Tetragonal BaLaFeRuO6 from first principles

BaLaFeRuO6 was modelled from BaLaNiRuO6 (I-4) by replacing Ni by Fe, then rearranging the Fe and Ru atoms into a pattern of space group P-42c.

Method
We optimised the atoms and lattice with plane-wave r2SCAN in VASP, keeping the symmetry. For comparison we relaxed it with PBEsol (VASP).

Computing times, on virtual CPUs of a shared Intel Xeon server
Method | k-points | One run
r2SCAN (VASP) | 5×5×4 | not given
PBEsol (VASP) | 5×5×4 | not given
HSE06 (VASP) | 3×3×2 | not given
PBEsol+DMFT (w2dynamics) | 6×6×4 | 23 min on 8 CPUs
One run is the wall time to compute the 20-atom cell from scratch, at fixed geometry with those k-points, plus any analysis of its bands, orbitals and charges, which differs between methods. DMFT's k-points and times are for primitive cells, which can have fewer atoms, and one run covers its bands and all the iterations of its loop.

A machine-learned potential finds that this structure, once disturbed, distorts and gains at least 7 meV per atom. r2SCAN tends to overstate a metal's moments. r2SCAN often misses the gap of magnetic compounds like this one. The density of states is a broadened average over interpolated bands, and can be 20% or more from the value at the Fermi level itself. Bulk BaLaFeRuO6 (P-42c order) was computed with parallel spins. At its relaxed geometry under PBEsol, one antiparallel start ends about 20 meV per magnetic atom higher, and no other order was tried. That test may not hold for r2SCAN, which finds much larger moments. The k-mesh alone can make changes of about 3% in the density of states, so its trend here is hardly resolved.

Structure
The crystal is tetragonal (P-42c). Its primitive cell in POSCAR format:
BaLaFeRuO6
1.0
-5.6267 0 0
0 -5.6267 0
0 0 7.9571
O Fe Ru Ba La
12 2 2 2 2
Direct
0 0.5 0.0017
0.5 0 0.5017
0 0.5 0.5017
0.5 0 0.0017
0.7913 0.2142 0.7374
0.2858 0.7087 0.2374
0.7142 0.7087 0.7661
0.2087 0.2142 0.2661
0.7142 0.2913 0.2374
0.2087 0.7858 0.7374
0.7913 0.7858 0.2661
0.2858 0.2913 0.7661
0.5 0 0.2517
0.5 0 0.7517
0 0.5 0.7517
0 0.5 0.2517
0 0 0.0017
0.5 0.5 0.5017
0 0 0.5017
0.5 0.5 0.0017

Stability
At 0 K, the machine-learned potential SevenNet-0 finds it unstable, with imaginary vibration at the zone centre (down to 96i cm⁻¹). In r2SCAN another ordering, of space group I-4, lies 24 meV/atom lower.

Properties
Method | Formation energy (eV/atom) | Spin moment per atom (μB) | Volume per atom (Å³) | Density of states within 0.4 eV of E_F (states/eV per atom)
r2SCAN | −2.406 | 0.70 | 12.60 | 0.22
PBEsol | n/a | 0.50 | n/a | 0.54

It has no band gap in r2SCAN, and the states at the Fermi level are mainly Ru d and O p. Dynamical mean-field theory (PBEsol+DMFT in w2dynamics; U = 7.2 eV and J = 0.82 eV on Fe d; U = 4.8 eV and J = 0.62 eV on Ru d; a static U of 8 eV on O p; no 4f states) describes the paramagnet at 600 K. Such results depend on U and J, and some true Mott insulators stay metals. The paramagnet is a metal whose carriers scatter off the localised d electrons of Fe, so no mass enhancement is given. It has unscreened d moments of up to 4.5 μB.